Computed properties of Hf2TiS3Se3 (R3)

This crystal was derived from Zr2TiS3Se3 (R3; itself made from ZrSSe by substitution) by replacing Zr by Hf.

How was it computed?
Our DFT code relaxed the cell in r2SCAN+rVV10, with our DFT code's soft PAW datasets, plane waves to 500 eV, Gaussian smearing of 0.1 eV. That geometry also served for the hybrid HSE06 (our DFT code). A copy was also relaxed with rVV10 (our DFT code).

Computing times, on virtual CPUs of a shared AMD EPYC server
Method | k-points | One run
r2SCAN+rVV10 (our DFT code) | 6×6×6 | 2.1 min on 1 CPU
r2SCAN+rVV10 (VASP) | 6×6×6 | not given
rVV10 (our DFT code) | 6×6×6 | 1.6 min on 1 CPU
r2SCAN (our DFT code) | 6×6×6 | 78 s on 1 CPU
MS-B86bl (VASP) | 6×6×6 | not given
HSE06 (our DFT code) | 4×4×4 | 1.7 min on 2 CPUs
HSEsol (our DFT code) | 4×4×4 | 86 s on 2 CPUs
One run is the wall time to compute the 9-atom cell from scratch, at fixed geometry with those k-points, plus any analysis of its bands, orbitals and charges, which differs between methods.

The formation energy's elemental references include the S8 molecule.

Where are the atoms?
The crystal is trigonal (R3). Its primitive cell in JSON:
{"lattice_angstrom": [[3.1392, 1.8124, 6.0031], [-3.1392, 1.8124, 6.0031], [0.0, -3.6249, 6.0031]], "species": ["S", "S", "S", "Ti", "Se", "Se", "Se", "Hf", "Hf"], "fractional": [[0.0917, 0.4138, 0.7352], [0.7352, 0.0917, 0.4138], [0.4138, 0.7352, 0.0917], [0.3355, 0.3355, 0.3355], [0.5738, 0.2486, 0.9241], [0.2486, 0.9241, 0.5738], [0.9241, 0.5738, 0.2486], [0.0054, 0.0054, 0.0054], [0.6719, 0.6719, 0.6719]]}

What does the calculation predict?
Method | Band gap (eV) | Formation energy (eV/atom) | Volume per atom (Å³) | Harmonic-mean electron mass (m_e)
r2SCAN+rVV10 | 0.49 | −1.615 | 22.77 | 0.653
HSE06 | 0.96 | n/a | n/a | n/a
rVV10 | 0.24 | −1.402 | 23.20 | n/a

In r2SCAN+rVV10 the gap is indirect; the valence edge is mainly Se p and S p; the conduction edge is mainly Ti d and Hf d. LDA in the program VASP disagrees on the volume per atom, giving 20.91 Å³.

What is known of its stability?
At 0 K, r2SCAN+rVV10 finds no imaginary vibration at the zone centre.